MgAl2SiO6 (P-3m1)

This crystal was built from HgAl2SiO6 (P-3m1; itself made from InFeO3 by substitution) by replacing Hg by Mg.

Method
We optimised the atoms and lattice with plane-wave PBE+D3(BJ) in VASP, keeping the symmetry.

Computing times, on virtual CPUs of a shared server
Method | k-points | One run
PBE+D3(BJ) (VASP) | 12×12×2 | 65 s on 1 CPU
One run is the wall time to compute the 10-atom cell from scratch, at fixed geometry with those k-points, plus any analysis of its bands, orbitals and charges, which differs between methods.

Structure
The crystal is trigonal, P-3m1 (No. 164), with a = 2.906 Å, c = 13.901 Å. Its sites are O 2c (0, 0, 0.2503), 2d (2/3, 1/3, 0.4387), 2d (2/3, 1/3, 0.0826); Al 2d (2/3, 1/3, 0.2046); Si 1b (0, 0, 1/2); Mg 1a (0, 0, 0). Mg has 6 O at 2.03 Å; Al has 4 O at 1.70 to 1.79 Å; Si has 6 O at 1.88 Å.

Properties
Property | PBE+D3(BJ)
Band gap (eV) | 1.41
Formation energy (eV/atom) | −2.716
Volume per atom (Å³) | 10.16
Harmonic-mean electron mass (m_e) | 0.467
Harmonic-mean hole mass (m_e) | 1.26

In PBE+D3(BJ) the gap is direct; the valence edge is mainly O p; the conduction edge is mainly Si s and O s.